Relaxed structures: HfTiCSi

The amount of O in HfTiCSi was varied, by putting it in place of one C atom in cells of 32 and 16 atoms. In each cell the atoms and the lattice relaxed.

O substituting for C in HfTiCSi (Pmn21), 12.5% O, relaxed in PBEsol (VASP):
32
Lattice="-6.0822 -0.0167 -5.2684 6.0822 -0.0167 -5.2684 0 -6.97 -5.2899" pbc="T T T"
Hf 0.017 -6.142 -14.071
C 0.003 -2.365 -12.035
Si -3.033 -5.539 -11.457
Si -0.032 -5.535 -11.423
Si 3.074 -5.535 -11.423
Ti -3.085 -3.374 -9.947
Ti -0.031 -3.325 -9.95
Ti 3.072 -3.325 -9.95
C 1.521 -4.655 -9.526
C -1.557 -4.631 -9.395
C 4.599 -4.631 -9.395
O -4.562 -4.606 -9.097
Hf -3.058 -6.125 -8.802
Hf -0.014 -6.118 -8.816
Hf 3.055 -6.118 -8.816
Si -1.548 -1.474 -8.799
Si 1.521 -1.496 -8.756
Ti -1.529 -3.661 -7.319
Ti 1.521 -3.704 -7.338
Ti 4.57 -3.661 -7.319
Ti -4.562 -3.644 -7.29
C 0.009 -2.376 -6.794
C 3.032 -2.376 -6.794
C -3.044 -2.348 -6.767
Si -0.008 -5.522 -6.188
Hf -1.499 -0.892 -6.17
Hf 4.54 -0.892 -6.17
Hf -4.562 -0.851 -6.13
Hf 1.521 -0.895 -6.142
Ti 0.044 -3.357 -4.679
Si -1.493 -1.457 -3.531
Si 1.521 -1.46 -3.477

O substituting for C in HfTiCSi (Pmn21), 25% O, relaxed in PBEsol (VASP):
16
Lattice="-3.0356 -0.0264 -5.341 3.0356 -0.0264 -5.341 0 -6.9429 -0.0341" pbc="T T T"
Ti 0.024 -3.38 -10.099
Hf 0 -6.117 -8.978
Ti -1.518 -3.656 -7.428
Ti 1.518 -3.659 -7.437
C 0.015 -2.397 -6.808
Si -0.063 -5.538 -6.324
Hf -1.518 -0.919 -6.273
Hf 1.518 -0.9 -6.26
Ti -0.024 -3.353 -4.758
C 1.518 -4.59 -4.165
O -1.518 -4.584 -3.92
Hf 0 -6.09 -3.637
Si -1.518 -1.455 -3.575
Si 1.518 -1.446 -3.617
C -0.015 -2.37 -1.467
Si 0.063 -5.511 -0.983
